Relaxed structures: Bi2AsSeCl

Hydrostatic pressure was applied to Bi2AsSeCl. The atoms and the lattice relaxed at each pressure.

Bi2AsSeCl (I-4m2), unstable to distortion according to a learned potential, relaxed in PBEsol (VASP):
{"group": "I-4m2", "cell": {"a": 4.524, "c": 13.171}, "sites": [["As", "2d", 0, 0.5, 0.75], ["Bi", "4e", 0, 0, 0.3789], ["Cl", "2c", 0, 0.5, 0.25], ["Se", "2a", 0, 0, 0]]}

Bi2AsSeCl (I-4m2), unstable to distortion according to a learned potential, relaxed in TPSS (VASP):
{"group": "I-4m2", "cell": {"a": 4.573, "c": 13.286}, "sites": [["As", "2d", 0, 0.5, 0.75], ["Bi", "4e", 0, 0, 0.3782], ["Cl", "2c", 0, 0.5, 0.25], ["Se", "2a", 0, 0, 0]]}

Bi2AsSeCl (I-4m2), unstable to distortion according to a learned potential, relaxed in LDA (CP2K):
{"group": "I-4m2", "cell": {"a": 4.495, "c": 13.159}, "sites": [["As", "2d", 0, 0.5, 0.75], ["Bi", "4e", 0, 0, 0.3795], ["Cl", "2c", 0, 0.5, 0.25], ["Se", "2a", 0, 0, 0]]}

Bi2AsSeCl (I-4m2), at 0.5 GPa, relaxed in r2SCAN (VASP):
{"group": "I-4m2", "cell": {"a": 4.582, "c": 13.181}, "sites": [["As", "2d", 0, 0.5, 0.75], ["Bi", "4e", 0, 0, 0.3767], ["Cl", "2c", 0, 0.5, 0.25], ["Se", "2a", 0, 0, 0]]}

Bi2AsSeCl (I-4m2), at 0.5 GPa, relaxed in PBEsol (VASP):
{"group": "I-4m2", "cell": {"a": 4.508, "c": 13.145}, "sites": [["As", "2d", 0, 0.5, 0.75], ["Bi", "4e", 0, 0, 0.3793], ["Cl", "2c", 0, 0.5, 0.25], ["Se", "2a", 0, 0, 0]]}

Bi2AsSeCl (I-4m2), at 0.5 GPa, relaxed in TPSS (VASP):
{"group": "I-4m2", "cell": {"a": 4.556, "c": 13.254}, "sites": [["As", "2d", 0, 0.5, 0.75], ["Bi", "4e", 0, 0, 0.3786], ["Cl", "2c", 0, 0.5, 0.25], ["Se", "2a", 0, 0, 0]]}

Bi2AsSeCl (I-4m2), at 0.5 GPa, relaxed in LDA (CP2K):
{"group": "I-4m2", "cell": {"a": 4.48, "c": 13.136}, "sites": [["As", "2d", 0, 0.5, 0.75], ["Bi", "4e", 0, 0, 0.3798], ["Cl", "2c", 0, 0.5, 0.25], ["Se", "2a", 0, 0, 0]]}

Bi2AsSeCl (I-4m2), at 1 GPa, relaxed in r2SCAN (VASP):
{"group": "I-4m2", "cell": {"a": 4.567, "c": 13.147}, "sites": [["As", "2d", 0, 0.5, 0.75], ["Bi", "4e", 0, 0, 0.3771], ["Cl", "2c", 0, 0.5, 0.25], ["Se", "2a", 0, 0, 0]]}

Bi2AsSeCl (I-4m2), at 1 GPa, relaxed in PBEsol (VASP):
{"group": "I-4m2", "cell": {"a": 4.492, "c": 13.123}, "sites": [["As", "2d", 0, 0.5, 0.75], ["Bi", "4e", 0, 0, 0.3796], ["Cl", "2c", 0, 0.5, 0.25], ["Se", "2a", 0, 0, 0]]}

Bi2AsSeCl (I-4m2), at 1 GPa, relaxed in TPSS (VASP):
{"group": "I-4m2", "cell": {"a": 4.54, "c": 13.224}, "sites": [["As", "2d", 0, 0.5, 0.75], ["Bi", "4e", 0, 0, 0.3789], ["Cl", "2c", 0, 0.5, 0.25], ["Se", "2a", 0, 0, 0]]}

Bi2AsSeCl (I-4m2), at 1 GPa, relaxed in LDA (CP2K):
{"group": "I-4m2", "cell": {"a": 4.464, "c": 13.115}, "sites": [["As", "2d", 0, 0.5, 0.75], ["Bi", "4e", 0, 0, 0.3802], ["Cl", "2c", 0, 0.5, 0.25], ["Se", "2a", 0, 0, 0]]}

Bi2AsSeCl (I-4m2), at 2 GPa, relaxed in r2SCAN (VASP):
{"group": "I-4m2", "cell": {"a": 4.538, "c": 13.086}, "sites": [["As", "2d", 0, 0.5, 0.75], ["Bi", "4e", 0, 0, 0.3777], ["Cl", "2c", 0, 0.5, 0.25], ["Se", "2a", 0, 0, 0]]}

Bi2AsSeCl (I-4m2), at 2 GPa, relaxed in PBEsol (VASP):
{"group": "I-4m2", "cell": {"a": 4.463, "c": 13.078}, "sites": [["As", "2d", 0, 0.5, 0.75], ["Bi", "4e", 0, 0, 0.3802], ["Cl", "2c", 0, 0.5, 0.25], ["Se", "2a", 0, 0, 0]]}

Bi2AsSeCl (I-4m2), at 2 GPa, relaxed in TPSS (VASP):
{"group": "I-4m2", "cell": {"a": 4.51, "c": 13.169}, "sites": [["As", "2d", 0, 0.5, 0.75], ["Bi", "4e", 0, 0, 0.3795], ["Cl", "2c", 0, 0.5, 0.25], ["Se", "2a", 0, 0, 0]]}

Bi2AsSeCl (I-4m2), at 2 GPa, relaxed in LDA (CP2K):
{"group": "I-4m2", "cell": {"a": 4.435, "c": 13.079}, "sites": [["As", "2d", 0, 0.5, 0.75], ["Bi", "4e", 0, 0, 0.3808], ["Cl", "2c", 0, 0.5, 0.25], ["Se", "2a", 0, 0, 0]]}
